Relaxed structures: WB2

In WB2, one W atom in 16 was replaced by Ge or Ir. All runs used one cell of 48 atoms, in which the atoms and the lattice relaxed.

Ge substituting for W in WB2 (P63/mmc), 1 in 16, relaxed in r2SCAN:
{"group": "P3m1", "cell": {"a": 6.015, "c": 14.083}, "sites": [["B", "1a", 0, 0, 0.0232], ["B", "1a", 0, 0, 0.2496], ["B", "1a", 0, 0, 0.4673], ["B", "1b", "1/3", "2/3", 0.2472], ["B", "1b", "1/3", "2/3", 0.7523], ["B", "1c", "2/3", "1/3", 0.5253], ["B", "1c", "2/3", "1/3", 0.7518], ["B", "1c", "2/3", "1/3", 0.978], ["B", "3d", 0.1669, 0.3338, 0.7532], ["B", "3d", 0.167, 0.334, 0.9782], ["B", "3d", 0.1729, 0.3457, 0.5187], ["B", "3d", 0.328, 0.164, 0.7502], ["B", "3d", 0.3334, 0.1667, 0.2496], ["B", "3d", 0.5002, 0.0003, 0.2501], ["B", "3d", 0.5003, 0.0006, 0.0243], ["B", "3d", 0.5009, 0.0017, 0.4789], ["Ge", "1a", 0, 0, 0.6098], ["W", "1a", 0, 0, 0.8649], ["W", "1c", "2/3", "1/3", 0.1367], ["W", "1c", "2/3", "1/3", 0.3655], ["W", "3d", 0.0001, 0.5001, 0.6384], ["W", "3d", 0.003, 0.5015, 0.8685], ["W", "3d", 0.1664, 0.3328, 0.136], ["W", "3d", 0.169, 0.338, 0.3632]]}

Ge substituting for W in WB2 (P63/mmc), 1 in 16, relaxed in PBEsol:
{"group": "P3m1", "cell": {"a": 5.998, "c": 14.042}, "sites": [["B", "1a", 0, 0, 0.0233], ["B", "1a", 0, 0, 0.2497], ["B", "1a", 0, 0, 0.4682], ["B", "1b", "1/3", "2/3", 0.2475], ["B", "1b", "1/3", "2/3", 0.7522], ["B", "1c", "2/3", "1/3", 0.5254], ["B", "1c", "2/3", "1/3", 0.7514], ["B", "1c", "2/3", "1/3", 0.9777], ["B", "3d", 0.1669, 0.3338, 0.753], ["B", "3d", 0.167, 0.3339, 0.9779], ["B", "3d", 0.1729, 0.3458, 0.5192], ["B", "3d", 0.3281, 0.164, 0.75], ["B", "3d", 0.3334, 0.1667, 0.2496], ["B", "3d", 0.5001, 0.0003, 0.2501], ["B", "3d", 0.5003, 0.0006, 0.0243], ["B", "3d", 0.5009, 0.0019, 0.4785], ["Ge", "1a", 0, 0, 0.6125], ["W", "1a", 0, 0, 0.8648], ["W", "1c", "2/3", "1/3", 0.1366], ["W", "1c", "2/3", "1/3", 0.3653], ["W", "3d", 0.0005, 0.5002, 0.6382], ["W", "3d", 0.0025, 0.5013, 0.8681], ["W", "3d", 0.1664, 0.3327, 0.1361], ["W", "3d", 0.1686, 0.3373, 0.3634]]}

Ge substituting for W in WB2 (P63/mmc), 1 in 16, relaxed in r2SCAN+SOC:
{"group": "P3m1", "cell": {"a": 6.012, "c": 14.088}, "sites": [["B", "1a", 0, 0, 0.0231], ["B", "1a", 0, 0, 0.2496], ["B", "1a", 0, 0, 0.4673], ["B", "1b", "1/3", "2/3", 0.2471], ["B", "1b", "1/3", "2/3", 0.7524], ["B", "1c", "2/3", "1/3", 0.5252], ["B", "1c", "2/3", "1/3", 0.752], ["B", "1c", "2/3", "1/3", 0.9781], ["B", "3d", 0.1669, 0.3338, 0.7532], ["B", "3d", 0.167, 0.334, 0.9783], ["B", "3d", 0.1728, 0.3456, 0.5186], ["B", "3d", 0.3281, 0.164, 0.7503], ["B", "3d", 0.3334, 0.1667, 0.2496], ["B", "3d", 0.5002, 0.0003, 0.2501], ["B", "3d", 0.5003, 0.0006, 0.0242], ["B", "3d", 0.5009, 0.0017, 0.479], ["Ge", "1a", 0, 0, 0.6096], ["W", "1a", 0, 0, 0.865], ["W", "1c", "2/3", "1/3", 0.1366], ["W", "1c", "2/3", "1/3", 0.3656], ["W", "3d", 0.0001, 0.5, 0.6384], ["W", "3d", 0.003, 0.5015, 0.8686], ["W", "3d", 0.1664, 0.3329, 0.1359], ["W", "3d", 0.1691, 0.3382, 0.3632]]}

Ge substituting for W in WB2 (P63/mmc), 1 in 16, relaxed in HSE06:
{"group": "P3m1", "cell": {"a": 6.005, "c": 14.016}, "sites": [["B", "1a", 0, 0, 0.0233], ["B", "1a", 0, 0, 0.2496], ["B", "1a", 0, 0, 0.4683], ["B", "1b", "1/3", "2/3", 0.2473], ["B", "1b", "1/3", "2/3", 0.7519], ["B", "1c", "2/3", "1/3", 0.5258], ["B", "1c", "2/3", "1/3", 0.7515], ["B", "1c", "2/3", "1/3", 0.9775], ["B", "3d", 0.1669, 0.3338, 0.7529], ["B", "3d", 0.1671, 0.3343, 0.9776], ["B", "3d", 0.1729, 0.3459, 0.519], ["B", "3d", 0.3271, 0.1635, 0.7493], ["B", "3d", 0.3335, 0.1667, 0.2495], ["B", "3d", 0.5001, 0.0002, 0.2504], ["B", "3d", 0.5003, 0.0007, 0.0245], ["B", "3d", 0.5008, 0.0017, 0.4787], ["Ge", "1a", 0, 0, 0.6121], ["W", "1a", 0, 0, 0.8647], ["W", "1c", "2/3", "1/3", 0.137], ["W", "1c", "2/3", "1/3", 0.3656], ["W", "3d", 0.0003, 0.5002, 0.6388], ["W", "3d", 0.0037, 0.5018, 0.8683], ["W", "3d", 0.1667, 0.3334, 0.1362], ["W", "3d", 0.1688, 0.3376, 0.3633]]}

Ir substituting for W in WB2 (P63/mmc), 1 in 16, relaxed in r2SCAN:
{"group": "P3m1", "cell": {"a": 6.01, "c": 14.032}, "sites": [["B", "1a", 0, 0, 0.0232], ["B", "1a", 0, 0, 0.2483], ["B", "1a", 0, 0, 0.4686], ["B", "1b", "1/3", "2/3", 0.2502], ["B", "1b", "1/3", "2/3", 0.75], ["B", "1c", "2/3", "1/3", 0.5239], ["B", "1c", "2/3", "1/3", 0.7521], ["B", "1c", "2/3", "1/3", 0.9785], ["B", "3d", 0.1668, 0.3337, 0.7527], ["B", "3d", 0.1671, 0.3342, 0.9781], ["B", "3d", 0.1691, 0.3382, 0.5216], ["B", "3d", 0.3307, 0.1654, 0.7508], ["B", "3d", 0.333, 0.1665, 0.2496], ["B", "3d", 0.5, 0, 0.2502], ["B", "3d", 0.5002, 0.0004, 0.0237], ["B", "3d", 0.5004, 0.0007, 0.4773], ["Ir", "1a", 0, 0, 0.6172], ["W", "1a", 0, 0, 0.8651], ["W", "1c", "2/3", "1/3", 0.1367], ["W", "1c", "2/3", "1/3", 0.3652], ["W", "3d", 0.0008, 0.5004, 0.6359], ["W", "3d", 0.0067, 0.5034, 0.8668], ["W", "3d", 0.1646, 0.3291, 0.3645], ["W", "3d", 0.1666, 0.3332, 0.1359]]}

Ir substituting for W in WB2 (P63/mmc), 1 in 16, relaxed in PBEsol:
{"group": "P3m1", "cell": {"a": 5.992, "c": 13.995}, "sites": [["B", "1a", 0, 0, 0.0233], ["B", "1a", 0, 0, 0.2484], ["B", "1a", 0, 0, 0.4692], ["B", "1b", "1/3", "2/3", 0.2502], ["B", "1b", "1/3", "2/3", 0.7498], ["B", "1c", "2/3", "1/3", 0.524], ["B", "1c", "2/3", "1/3", 0.7516], ["B", "1c", "2/3", "1/3", 0.9781], ["B", "3d", 0, 0.5, 0.2502], ["B", "3d", 0.1668, 0.3337, 0.7525], ["B", "3d", 0.167, 0.3341, 0.9778], ["B", "3d", 0.1689, 0.3379, 0.5219], ["B", "3d", 0.331, 0.1655, 0.7509], ["B", "3d", 0.333, 0.1665, 0.2497], ["B", "3d", 0.5002, 0.0004, 0.0237], ["B", "3d", 0.5003, 0.0007, 0.4772], ["Ir", "1a", 0, 0, 0.6191], ["W", "1a", 0, 0, 0.865], ["W", "1c", "2/3", "1/3", 0.1365], ["W", "1c", "2/3", "1/3", 0.365], ["W", "3d", 0.0008, 0.5004, 0.6359], ["W", "3d", 0.0061, 0.5031, 0.8663], ["W", "3d", 0.1646, 0.3293, 0.3646], ["W", "3d", 0.1666, 0.3332, 0.1358]]}

Ir substituting for W in WB2 (P63/mmc), 1 in 16, relaxed in r2SCAN+SOC:
{"group": "P3m1", "cell": {"a": 6.007, "c": 14.039}, "sites": [["B", "1a", 0, 0, 0.0232], ["B", "1a", 0, 0, 0.2484], ["B", "1a", 0, 0, 0.4682], ["B", "1b", "1/3", "2/3", 0.2502], ["B", "1b", "1/3", "2/3", 0.7503], ["B", "1c", "2/3", "1/3", 0.5238], ["B", "1c", "2/3", "1/3", 0.7523], ["B", "1c", "2/3", "1/3", 0.9787], ["B", "3d", 0.1668, 0.3335, 0.7526], ["B", "3d", 0.1671, 0.3342, 0.9783], ["B", "3d", 0.169, 0.3381, 0.5214], ["B", "3d", 0.3304, 0.1652, 0.7506], ["B", "3d", 0.333, 0.1665, 0.2497], ["B", "3d", 0.5, 0, 0.2502], ["B", "3d", 0.5002, 0.0003, 0.0237], ["B", "3d", 0.5003, 0.0007, 0.4774], ["Ir", "1a", 0, 0, 0.6162], ["W", "1a", 0, 0, 0.8653], ["W", "1c", "2/3", "1/3", 0.1367], ["W", "1c", "2/3", "1/3", 0.3652], ["W", "3d", 0.0008, 0.5004, 0.6359], ["W", "3d", 0.0066, 0.5033, 0.867], ["W", "3d", 0.1648, 0.3295, 0.3644], ["W", "3d", 0.1666, 0.3333, 0.1359]]}

Ir substituting for W in WB2 (P63/mmc), 1 in 16, relaxed in HSE06:
{"group": "P3m1", "cell": {"a": 5.997, "c": 13.979}, "sites": [["B", "1a", 0, 0, 0.0234], ["B", "1a", 0, 0, 0.2481], ["B", "1a", 0, 0, 0.4684], ["B", "1b", "1/3", "2/3", 0.2502], ["B", "1b", "1/3", "2/3", 0.7498], ["B", "1c", "2/3", "1/3", 0.5244], ["B", "1c", "2/3", "1/3", 0.7524], ["B", "1c", "2/3", "1/3", 0.9784], ["B", "3d", 0.167, 0.334, 0.753], ["B", "3d", 0.1672, 0.3345, 0.9778], ["B", "3d", 0.169, 0.338, 0.5219], ["B", "3d", 0.3303, 0.1651, 0.7503], ["B", "3d", 0.3329, 0.1665, 0.2496], ["B", "3d", 0.5, 0.0001, 0.2502], ["B", "3d", 0.5002, 0.0004, 0.0239], ["B", "3d", 0.5003, 0.0007, 0.477], ["Ir", "1a", 0, 0, 0.6173], ["W", "1a", 0, 0, 0.8649], ["W", "1c", "2/3", "1/3", 0.137], ["W", "1c", "2/3", "1/3", 0.3653], ["W", "3d", 0.0012, 0.5006, 0.636], ["W", "3d", 0.0074, 0.5037, 0.8667], ["W", "3d", 0.1644, 0.3288, 0.3644], ["W", "3d", 0.1667, 0.3335, 0.136]]}
